Relaxed structures: Ti2GeO6

A uniaxial stress strained Ti2GeO6 along [100]. Positive strain is tensile. Indices refer to the conventional cell of the ordered crystal (C222). On the hexagonal axes of the simpler crystal in which Ge and Ti aren't told apart, [100] is of the type <11-20>. The atoms and the rest of the lattice relaxed, so that the only stress is the imposed one.

Ti2GeO6 (C222), -1.2% uniaxial strain along [100], relaxed in PBEsol (VASP):
{"group": "C222", "cell": {"a": 5.591, "b": 9.717, "c": 6.21}, "sites": [["Ge", "2b", 0, 0.5, 0], ["O", "4h", 0, 0.2095, 0.5], ["O", "8l", 0.1806, 0.3971, 0.1625], ["Ti", "4k", 0.25, 0.25, 0.3278]]}

Ti2GeO6 (C222), +1.2% uniaxial strain along [100], relaxed in PBEsol (VASP):
{"group": "C222", "cell": {"a": 5.727, "b": 9.655, "c": 6.137}, "sites": [["Ge", "2c", 0, 0.5, 0.5], ["O", "4g", 0, 0.21, 0], ["O", "8l", 0.1788, 0.3973, 0.6636], ["Ti", "4k", 0.25, 0.25, 0.8313]]}

Ti2GeO6 (C222), +2.4% uniaxial strain along [100], relaxed in PBEsol (VASP):
{"group": "C222", "cell": {"a": 5.795, "b": 9.623, "c": 6.1}, "sites": [["Ge", "2c", 0, 0.5, 0.5], ["O", "4g", 0, 0.2101, 0], ["O", "8l", 0.1779, 0.3974, 0.6642], ["Ti", "4k", 0.25, 0.25, 0.8331]]}

Ti2GeO6 (C222), +2.4% uniaxial strain along [100], other dimensions held, relaxed in PBEsol (VASP):
{"group": "C222", "cell": {"a": 5.795, "b": 9.686, "c": 6.174}, "sites": [["Ge", "2c", 0, 0.5, 0.5], ["O", "4g", 0, 0.2123, 0], ["O", "8l", 0.1759, 0.3964, 0.6638], ["Ti", "4k", 0.25, 0.25, 0.832]]}
